Relaxed structures: Y2Zn4GaAl3

One point defect at a time was put into Y2Zn4GaAl3: Ga-on-Al antisite (4-fold site); Y vacancy; Y interstitial. The perfect cell has 30 atoms. Its lattice was held, and the atoms relaxed.

Y2Zn4GaAl3 (P-4m2), relaxed in r2SCAN:
{"group": "P-4m2", "cell": {"a": 4.116, "c": 10.734}, "sites": [["Al", "1d", 0, 0, 0.5], ["Al", "2g", 0, 0.5, 0.1354], ["Ga", "1c", 0.5, 0.5, 0.5], ["Y", "2g", 0, 0.5, 0.7513], ["Zn", "1a", 0, 0, 0], ["Zn", "1b", 0.5, 0.5, 0], ["Zn", "2g", 0, 0.5, 0.3599]]}

Y2Zn4GaAl3 (P-4m2), relaxed in PBEsol:
{"group": "P-4m2", "cell": {"a": 4.079, "c": 10.715}, "sites": [["Al", "1d", 0, 0, 0.5], ["Al", "2g", 0, 0.5, 0.1362], ["Ga", "1c", 0.5, 0.5, 0.5], ["Y", "2g", 0, 0.5, 0.7506], ["Zn", "1a", 0, 0, 0], ["Zn", "1b", 0.5, 0.5, 0], ["Zn", "2g", 0, 0.5, 0.3594]]}

A neutral Ga-on-Al antisite (4-fold site) in Y2Zn4GaAl3 (P-4m2), 30-atom cell, relaxed in r2SCAN:
{"group": "C222", "cell": {"a": 5.821, "b": 17.462, "c": 10.734}, "sites": [["Al", "4h", 0, 0.3331, 0.5], ["Al", "4k", 0.25, 0.25, 0.1344], ["Al", "8l", 0.2497, 0.0831, 0.8638], ["Ga", "2c", 0, 0.5, 0.5], ["Ga", "2d", 0, 0, 0.5], ["Ga", "4h", 0, 0.1684, 0.5], ["Y", "4k", 0.25, 0.25, 0.7517], ["Y", "8l", 0.2497, 0.4168, 0.2497], ["Zn", "2a", 0, 0, 0], ["Zn", "2b", 0, 0.5, 0], ["Zn", "4g", 0, 0.1661, 0], ["Zn", "4g", 0, 0.334, 0], ["Zn", "4k", 0.25, 0.25, 0.3587], ["Zn", "8l", 0.2486, 0.0834, 0.6389]]}

A neutral Ga-on-Al antisite (4-fold site) in Y2Zn4GaAl3 (P-4m2), 30-atom cell, relaxed in PBEsol:
{"group": "C222", "cell": {"a": 5.768, "b": 17.305, "c": 10.715}, "sites": [["Al", "4h", 0, 0.3331, 0.5], ["Al", "4k", 0.25, 0.25, 0.1352], ["Al", "8l", 0.2498, 0.0831, 0.8631], ["Ga", "2c", 0, 0.5, 0.5], ["Ga", "2d", 0, 0, 0.5], ["Ga", "4h", 0, 0.1682, 0.5], ["Y", "4k", 0.25, 0.25, 0.7509], ["Y", "8l", 0.2497, 0.4168, 0.2505], ["Zn", "2a", 0, 0, 0], ["Zn", "2b", 0, 0.5, 0], ["Zn", "4g", 0, 0.1661, 0], ["Zn", "4g", 0, 0.334, 0], ["Zn", "4k", 0.25, 0.25, 0.3584], ["Zn", "8l", 0.2485, 0.0833, 0.6394]]}

A neutral Y vacancy in Y2Zn4GaAl3 (P-4m2), 30-atom cell, relaxed in r2SCAN:
29
Lattice="4.1159 4.1159 0 -8.2318 4.1159 0 0 0 10.7336" pbc="T T T"
Zn -4.116 4.116 0.081
Zn -2.058 6.174 0.083
Al -1.952 4.014 1.454
Al 2.058 4.116 1.476
Al -6.28 4.217 1.454
Y -4.113 2.062 2.666
Y -4.119 6.17 2.666
Zn -6.187 4.135 3.872
Zn -2.045 4.097 3.872
Zn 2.058 4.116 3.878
Al -0.003 0.007 5.368
Ga -2.064 2.055 5.381
Al -4.116 4.116 5.366
Al 0.003 4.109 5.368
Ga -6.168 6.177 5.381
Ga -2.058 6.174 5.357
Zn 0 2.058 6.882
Zn -4.105 6.173 6.864
Zn -0.011 6.175 6.864
Y -6.19 4.134 8.047
Y -2.042 4.098 8.047
Y 2.058 4.116 8.099
Al -4.179 2.121 9.262
Al 0 2.058 9.31
Al -4.053 6.111 9.262
Zn -2.111 2.016 10.675
Zn 0.042 4.17 10.672
Zn -6.121 6.215 10.675
Zn -4.158 8.177 10.672

A neutral Y vacancy in Y2Zn4GaAl3 (P-4m2), 30-atom cell, relaxed in PBEsol:
29
Lattice="4.0788 4.0788 0 -8.1576 4.0788 0 0 0 10.7148" pbc="T T T"
Zn -4.079 4.079 0.104
Zn -2.039 6.118 0.108
Al -1.914 3.958 1.46
Al 2.039 4.079 1.48
Al -6.243 4.2 1.46
Y -4.084 2.052 2.668
Y -4.074 6.106 2.668
Zn -6.134 4.102 3.859
Zn -2.023 4.056 3.859
Zn 2.039 4.079 3.864
Ga -2.039 6.118 5.343
Al -0.005 0.002 5.365
Ga -2.049 2.035 5.377
Al -4.079 4.079 5.355
Al 0.005 4.077 5.365
Ga -6.109 6.123 5.377
Zn 0 2.039 6.874
Zn -4.064 6.114 6.86
Zn -0.015 6.123 6.86
Y -6.136 4.1 8.023
Y -2.022 4.058 8.023
Y 2.039 4.079 8.076
Al -4.157 2.116 9.241
Al -4.001 6.042 9.241
Al 0 2.039 9.283
Zn -2.098 1.993 10.642
Zn 0.048 4.138 10.64
Zn -6.059 6.165 10.642
Zn -4.126 8.098 10.64

A neutral Y interstitial in Y2Zn4GaAl3 (P-4m2), 30-atom cell, relaxed in r2SCAN:
31
Lattice="4.1159 4.1159 0 -8.2318 4.1159 0 0 0 10.7336" pbc="T T T"
Zn -2.117 5.954 0.039
Zn -3.947 4.115 0.137
Al -6.098 3.951 1.323
Y -0.073 1.665 1.512
Al 1.833 3.92 1.453
Al -1.904 4.017 1.639
Y -4.203 6.164 2.629
Y -4.06 2.131 2.761
Zn -6.342 4.282 3.737
Y 0.033 2.508 3.862
Zn 2.204 4.408 3.914
Zn -2.14 4.353 4.028
Al -4.264 4.231 5.303
Ga -2.077 6.42 5.377
Al -8.195 4.134 5.528
Ga -5.999 6.296 5.483
Ga -2.2 2.262 5.571
Al -0.03 4.556 5.609
Zn 0.029 2.203 6.871
Zn -4.046 6.172 6.882
Zn -4.207 2.377 6.98
Y 2.039 4.148 8.141
Y -6.273 4.158 8.076
Y -2.026 4.15 8.075
Al -4.069 5.955 9.186
Al -0.052 2.03 9.299
Al -4.268 2.201 9.299
Zn -0.106 4.21 10.582
Zn -6.047 6.059 10.58
Zn -4.133 7.879 10.555
Zn -2.29 2.041 10.661

A neutral Y interstitial in Y2Zn4GaAl3 (P-4m2), 30-atom cell, relaxed in PBEsol:
31
Lattice="4.0788 4.0788 0 -8.1576 4.0788 0 0 0 10.7148" pbc="T T T"
Zn -2.101 5.891 0.034
Zn -3.899 4.078 0.165
Al -6.044 3.901 1.329
Y -0.085 1.629 1.515
Al 1.796 3.867 1.454
Al -1.859 3.977 1.653
Y -4.168 6.107 2.631
Y -4.016 2.122 2.77
Zn -6.305 4.248 3.725
Y 0.035 2.489 3.83
Zn 2.192 4.378 3.891
Zn -2.111 4.324 4.023
Al -4.23 4.199 5.279
Ga -2.06 6.366 5.375
Al 0.025 0.04 5.533
Ga -5.961 6.254 5.472
Ga -2.158 2.245 5.567
Al -0.009 4.5 5.607
Zn 0.035 2.196 6.871
Zn -4.016 6.115 6.869
Zn -4.162 2.366 6.966
Y -6.227 4.118 8.046
Y -1.997 4.12 8.052
Y 2.02 4.112 8.134
Al -4.039 5.875 9.16
Al -0.055 2.002 9.287
Al -4.236 2.207 9.276
Zn -0.109 4.172 10.543
Zn -4.09 7.798 10.523
Zn -2.274 2.021 10.647
Zn -5.997 5.992 10.563
